Relaxed structures: Tl3ClBr2

Films of Tl3ClBr2 were cut with (001), (010) or (100) faces. Each has the bulk's composition, and bare surfaces. Indices refer to the conventional cell of the ordered crystal (Immm). On the cubic axes of the simpler crystal in which Cl and Br aren't told apart, (001) is of the type {110}, (010) is of the type {100} and (100) is of the type {110}. The in-plane lattice was held at the bulk's, and all atoms relaxed.

Tl3ClBr2 (Immm), relaxed in HSE06:
{"group": "Immm", "cell": {"a": 4.718, "b": 6.69, "c": 14.164}, "sites": [["Br", "4j", 0, 0.5, 0.3314], ["Cl", "2d", 0, 0.5, 0], ["Tl", "2a", 0, 0, 0], ["Tl", "4i", 0, 0, 0.3405]]}

Tl3ClBr2 (Immm), relaxed in PBEsol:
{"group": "Immm", "cell": {"a": 4.583, "b": 6.492, "c": 13.746}, "sites": [["Br", "4j", 0, 0.5, 0.3305], ["Cl", "2d", 0, 0.5, 0], ["Tl", "2a", 0, 0, 0], ["Tl", "4i", 0, 0, 0.341]]}

Tl3ClBr2 (Immm), relaxed in r2SCAN+rVV10:
{"group": "Immm", "cell": {"a": 4.619, "b": 6.528, "c": 13.801}, "sites": [["Br", "4j", 0, 0.5, 0.33], ["Cl", "2d", 0, 0.5, 0], ["Tl", "2a", 0, 0, 0], ["Tl", "4i", 0, 0, 0.3418]]}

The (001) surface of Tl3ClBr2 (Immm), 13.7 Å film, relaxed in HSE06:
12
Lattice="6.69 0 0 0 4.7172 0 0 0 24.5322" pbc="T T F"
Tl 0 0 6.44
Br 3.345 0 6.556
Cl 0 2.359 8.377
Tl 3.345 2.359 8.665
Tl 0 0 10.979
Br 3.345 0 11.345
Br 0 2.359 13.187
Tl 3.345 2.359 13.553
Tl 0 0 15.867
Cl 3.345 0 16.155
Br 0 2.359 17.976
Tl 3.345 2.359 18.092

The (001) surface of Tl3ClBr2 (Immm), 13.7 Å film, relaxed in PBEsol:
12
Lattice="6.4924 0 0 0 4.583 0 0 0 24.5322" pbc="T T F"
Tl 0 0 6.596
Br 3.246 0 6.753
Cl 0 2.291 8.516
Tl 3.246 2.291 8.858
Tl 0 0 10.946
Br 3.246 0 11.405
Br 0 2.291 13.127
Tl 3.246 2.291 13.586
Tl 0 0 15.675
Cl 3.246 0 16.016
Br 0 2.291 17.78
Tl 3.246 2.291 17.936

The (001) surface of Tl3ClBr2 (Immm), 13.7 Å film, relaxed in r2SCAN:
12
Lattice="6.6098 0 0 0 4.6663 0 0 0 24.5322" pbc="T T F"
Tl 0 0 6.472
Br 3.305 0 6.713
Cl 0 2.333 8.403
Tl 3.305 2.333 8.829
Tl 0 0 10.893
Br 3.305 0 11.438
Br 0 2.333 13.094
Tl 3.305 2.333 13.639
Tl 0 0 15.703
Cl 3.305 0 16.129
Br 0 2.333 17.819
Tl 3.305 2.333 18.06

The (001) surface of Tl3ClBr2 (Immm), 13.7 Å film, relaxed in r2SCAN+rVV10:
12
Lattice="6.5281 0 0 0 4.6226 0 0 0 24.5322" pbc="T T F"
Tl 0 0 6.509
Br 3.264 0 6.836
Cl 0 2.311 8.438
Tl 3.264 2.311 8.956
Tl 0 0 10.846
Br 3.264 0 11.5
Br 0 2.311 13.032
Tl 3.264 2.311 13.686
Tl 0 0 15.576
Cl 3.264 0 16.095
Br 0 2.311 17.696
Tl 3.264 2.311 18.023

The (010) surface of Tl3ClBr2 (Immm), 13.0 Å film, relaxed in HSE06:
24
Lattice="14.1656 0 0 0 4.7172 0 0 0 22.7385" pbc="T T F"
Tl 7.083 2.359 6.317
Br 4.66 0 6.447
Br 9.506 0 6.447
Tl 2.26 2.359 6.387
Tl 11.905 2.359 6.387
Cl 0 0 6.74
Cl 7.083 2.359 9.326
Br 2.406 2.359 9.526
Br 11.76 2.359 9.526
Tl 4.826 0 9.618
Tl 9.34 0 9.618
Tl 0 0 9.733
Tl 7.083 2.359 13.005
Tl 2.257 2.359 13.121
Tl 11.909 2.359 13.121
Br 4.677 0 13.212
Br 9.489 0 13.212
Cl 0 0 13.412
Cl 7.083 2.359 15.998
Br 2.423 2.359 16.292
Br 11.743 2.359 16.292
Tl 0 0 16.422
Tl 4.822 0 16.352
Tl 9.343 0 16.352

The (010) surface of Tl3ClBr2 (Immm), 13.0 Å film, relaxed in PBEsol:
24
Lattice="13.7459 0 0 0 4.583 0 0 0 22.7385" pbc="T T F"
Tl 2.178 2.291 6.522
Tl 6.873 2.291 6.456
Tl 11.568 2.291 6.522
Br 4.518 0 6.595
Br 9.227 0 6.595
Cl 0 0 6.908
Cl 6.873 2.291 9.416
Br 2.339 2.291 9.602
Br 11.407 2.291 9.602
Tl 4.69 0 9.715
Tl 9.056 0 9.715
Tl 0 0 9.87
Tl 6.873 2.291 12.869
Tl 2.183 2.291 13.023
Tl 11.563 2.291 13.023
Br 4.534 0 13.137
Br 9.212 0 13.137
Cl 0 0 13.322
Cl 6.873 2.291 15.83
Br 2.355 2.291 16.143
Br 11.391 2.291 16.143
Tl 4.695 0 16.217
Tl 9.051 0 16.217
Tl 0 0 16.283

The (010) surface of Tl3ClBr2 (Immm), 13.0 Å film, relaxed in r2SCAN:
24
Lattice="13.9937 0 0 0 4.6663 0 0 0 22.7385" pbc="T T F"
Tl 6.997 2.333 6.325
Tl 2.208 2.333 6.424
Tl 11.786 2.333 6.424
Br 4.596 0 6.548
Br 9.397 0 6.548
Cl 0 0 6.884
Cl 6.997 2.333 9.3
Br 2.384 2.333 9.523
Br 11.61 2.333 9.523
Tl 4.788 0 9.683
Tl 9.206 0 9.683
Tl 0 0 9.856
Tl 6.997 2.333 12.882
Tl 2.209 2.333 13.055
Tl 11.785 2.333 13.055
Br 4.613 0 13.215
Br 9.38 0 13.215
Cl 0 0 13.439
Cl 6.997 2.333 15.854
Br 2.401 2.333 16.191
Br 11.593 2.333 16.191
Tl 4.789 0 16.315
Tl 9.204 0 16.315
Tl 0 0 16.413

The (010) surface of Tl3ClBr2 (Immm), 13.0 Å film, relaxed in r2SCAN+rVV10:
24
Lattice="13.7903 0 0 0 4.6226 0 0 0 22.7385" pbc="T T F"
Tl 6.895 2.311 6.327
Tl 2.16 2.311 6.462
Tl 11.63 2.311 6.462
Br 4.524 0 6.62
Br 9.267 0 6.62
Cl 0 0 7.003
Cl 6.895 2.311 9.279
Br 2.353 2.311 9.541
Br 11.438 2.311 9.541
Tl 4.73 0 9.736
Tl 9.06 0 9.736
Tl 0 0 9.961
Tl 6.895 2.311 12.778
Tl 2.165 2.311 13.002
Tl 11.625 2.311 13.002
Br 4.542 0 13.198
Br 9.248 0 13.198
Cl 0 0 13.459
Cl 6.895 2.311 15.735
Br 2.371 2.311 16.119
Br 11.419 2.311 16.119
Tl 4.735 0 16.277
Tl 9.055 0 16.277
Tl 0 0 16.411

The (100) surface of Tl3ClBr2 (Immm), 11.5 Å film, relaxed in HSE06:
30
Lattice="14.1656 0 0 0 6.69 0 0 0 22.1654" pbc="T T F"
Br 2.399 0 6.446
Br 11.766 0 6.446
Tl 2.282 3.345 6.489
Tl 7.083 3.345 6.455
Tl 11.883 3.345 6.489
Cl 7.083 0 6.623
Tl 0 0 8.6
Cl 0 3.345 8.588
Br 4.716 3.345 8.605
Br 9.45 3.345 8.605
Tl 4.803 0 8.659
Tl 9.362 0 8.659
Br 2.326 0 11.083
Cl 7.083 0 11.083
Br 11.84 0 11.083
Tl 2.258 3.345 11.083
Tl 7.083 3.345 11.083
Tl 11.908 3.345 11.083
Tl 4.803 0 13.506
Tl 9.362 0 13.506
Tl 0 0 13.565
Cl 0 3.345 13.577
Br 4.716 3.345 13.561
Br 9.45 3.345 13.561
Cl 7.083 0 15.542
Br 2.399 0 15.72
Br 11.766 0 15.72
Tl 2.282 3.345 15.677
Tl 7.083 3.345 15.71
Tl 11.883 3.345 15.677

The (100) surface of Tl3ClBr2 (Immm), 11.5 Å film, relaxed in PBEsol:
30
Lattice="13.7459 0 0 0 6.4924 0 0 0 22.1654" pbc="T T F"
Br 2.331 0 6.55
Br 11.415 0 6.55
Tl 2.207 3.246 6.618
Tl 6.873 3.246 6.584
Tl 11.539 3.246 6.618
Cl 6.873 0 6.693
Tl 0 0 8.686
Tl 4.663 0 8.737
Tl 9.082 0 8.737
Cl 0 3.246 8.696
Br 4.565 3.246 8.706
Br 9.181 3.246 8.706
Br 2.274 0 11.083
Cl 6.873 0 11.083
Br 11.472 0 11.083
Tl 2.187 3.246 11.083
Tl 6.873 3.246 11.083
Tl 11.559 3.246 11.083
Tl 4.663 0 13.429
Tl 9.082 0 13.429
Tl 0 0 13.479
Cl 0 3.246 13.469
Br 4.565 3.246 13.46
Br 9.181 3.246 13.46
Cl 6.873 0 15.472
Tl 2.207 3.246 15.548
Tl 11.539 3.246 15.548
Br 2.331 0 15.615
Br 11.415 0 15.615
Tl 6.873 3.246 15.581

The (100) surface of Tl3ClBr2 (Immm), 11.5 Å film, relaxed in r2SCAN:
30
Lattice="13.9937 0 0 0 6.6098 0 0 0 22.1654" pbc="T T F"
Br 2.382 0 6.49
Br 11.612 0 6.49
Tl 2.243 3.305 6.528
Tl 6.997 3.305 6.489
Tl 11.751 3.305 6.528
Cl 6.997 0 6.649
Tl 0 0 8.64
Cl 0 3.305 8.639
Br 4.649 3.305 8.642
Br 9.345 3.305 8.642
Tl 4.753 0 8.706
Tl 9.241 0 8.706
Br 2.302 0 11.083
Cl 6.997 0 11.083
Br 11.692 0 11.083
Tl 2.219 3.305 11.083
Tl 6.997 3.305 11.083
Tl 11.775 3.305 11.083
Tl 0 0 13.525
Tl 4.753 0 13.459
Tl 9.241 0 13.459
Cl 0 3.305 13.526
Br 4.649 3.305 13.523
Br 9.345 3.305 13.523
Cl 6.997 0 15.517
Tl 2.243 3.305 15.638
Tl 11.751 3.305 15.638
Br 2.382 0 15.676
Br 11.612 0 15.676
Tl 6.997 3.305 15.676

The (100) surface of Tl3ClBr2 (Immm), 11.5 Å film, relaxed in r2SCAN+rVV10:
30
Lattice="13.7903 0 0 0 6.5281 0 0 0 22.1654" pbc="T T F"
Br 2.357 0 6.511
Br 11.433 0 6.511
Tl 2.206 3.264 6.54
Tl 6.895 3.264 6.516
Tl 11.584 3.264 6.54
Cl 6.895 0 6.663
Tl 0 0 8.663
Tl 4.684 0 8.74
Tl 9.106 0 8.74
Cl 0 3.264 8.662
Br 4.569 3.264 8.675
Br 9.221 3.264 8.675
Br 2.268 0 11.083
Cl 6.895 0 11.083
Br 11.522 0 11.083
Tl 2.177 3.264 11.083
Tl 6.895 3.264 11.083
Tl 11.614 3.264 11.083
Tl 4.684 0 13.426
Tl 9.106 0 13.426
Tl 0 0 13.502
Cl 0 3.264 13.503
Br 4.569 3.264 13.49
Br 9.221 3.264 13.49
Cl 6.895 0 15.502
Tl 2.206 3.264 15.625
Tl 6.895 3.264 15.649
Tl 11.584 3.264 15.625
Br 2.357 0 15.654
Br 11.433 0 15.654
